Crystal record: SrFe5O8 (P4/m)

The starting structure is that of BaNb5O8 (P4/m), with Nb replaced by Fe, and Ba replaced by Sr.

Method
VASP relaxed the atoms and the lattice in PBE+U, with PBE PAW potentials (O, Fe_pv, Sr_sv), a 520 eV cutoff, Gaussian smearing of 0.05 eV, U = 5.3 eV on Fe d and 6×3×3 k-points along the computed cell's own vectors. r2SCAN was run once at that geometry, with no U, from the same starting spins. The spins are collinear and spin–orbit coupling is left out, so no moment has an orbital part. An atom's moment is the part within a sphere round it, so the atoms' moments needn't add up to the cell's. In a test, such moments on V to Ni lay typically 0.2 to 0.4 μB from measured ordered moments. In a test, a search of spin orders like the one below ended with antiparallel spins for three in four known antiferromagnets, and with parallel ones for seven in eight ferromagnets.

Computing times, on virtual CPUs of a shared server
Method | k-points | Work | Runs | Total CPU time
PBE+U (VASP) | 6×3×3 | 1 cell of 28 atoms, relaxed | 47 | 34 h
r2SCAN (VASP) | 6×3×3 | 1 cell of 28 atoms, fixed geometry | 1 | 2.5 h
A total includes any relaxation, mostly from another method's geometry, and further runs for band edges, spin states, other properties or references, whose cells and meshes can differ.

The PBE+U formation energy is against the pure elements, each relaxed by the same method but with no U on Fe. It includes the fitted corrections of Wang et al. (2021) that the Materials Project uses: −0.687 eV for each O and −2.256 eV for each Fe. In a test on known compounds, such values lay typically 0.05 eV per atom from measured enthalpies, and over 0.18 in one case of ten. It doesn't show whether the crystal is stable against other compounds.

Structure
The crystal is tetragonal (P4/m). Its 28-atom cell in extended XYZ format, in Å:
28
Lattice="0 0 -3.3712 -7.8445 -7.8445 0 -7.8445 7.8445 0" pbc="T T T"
O -7.569 -1.941 0
O -5.628 -4.99 -1.686
O -13.748 0.276 0
O -4.99 -2.217 -1.686
O -10.699 2.217 -1.686
O -1.941 -0.276 0
O -10.061 4.99 -1.686
O -8.12 1.941 0
O -7.569 5.904 0
O -5.628 2.854 -1.686
O -5.904 0.276 0
O -12.835 -2.217 -1.686
O -2.854 2.217 -1.686
O -9.785 -0.276 0
O -10.061 -2.854 -1.686
O -8.12 -5.904 0
Fe -6.241 -5.69 0
Fe -5.69 -1.604 0
Fe -3.922 -3.922 -1.686
Fe -9.999 1.604 0
Fe -9.448 5.69 0
Fe -6.241 2.154 0
Fe -13.535 -1.604 0
Fe -3.922 3.922 -1.686
Fe -2.154 1.604 0
Fe -9.448 -2.154 0
Sr 0 0 -1.686
Sr -7.845 0 -1.686

Spin moments in μB, in the same order of atoms:
PBE+U: 0.00 0.17 0.00 0.17 0.17 0.00 0.17 0.00 0.00 −0.17 0.00 −0.17 −0.17 0.00 −0.17 0.00 4.16 4.16 −3.65 4.16 4.16 −4.16 −4.16 3.65 −4.16 −4.16 0.00 0.00
r2SCAN: 0.00 0.20 0.00 0.20 0.20 0.00 0.20 0.00 0.01 −0.20 0.01 −0.20 −0.20 0.01 −0.20 0.01 3.89 3.89 −3.54 3.89 3.89 −3.89 −3.89 3.54 −3.89 −3.89 0.00 0.00

Results
Property | Method and value
Net spin moment of the 28-atom cell | PBE+U gives 0.00 μB, r2SCAN gives 0.00 μB
Formation energy | PBE+U gives −1.718 eV/atom
Volume | PBE+U gives 14.82 Å³ per atom

In PBE+U the state given has antiparallel spins that cancel, and a gap at the computed k-points. Its spins started with sizes of 5 μB on Fe. The cell was doubled to hold this order. The crystal was first relaxed from a start with parallel spins, and two other patterns of signs were then tried at that geometry. The lower lay 113 meV per atom of Fe below the first state, so it was relaxed in its turn and is the one given. The first had parallel spins, with a net moment of 44.00 μB for this cell. An order that wasn't tried may lie lower. The relaxation kept the symmetry of the atoms and their starting spins. Any distortions of under 0.02 Å were then averaged out.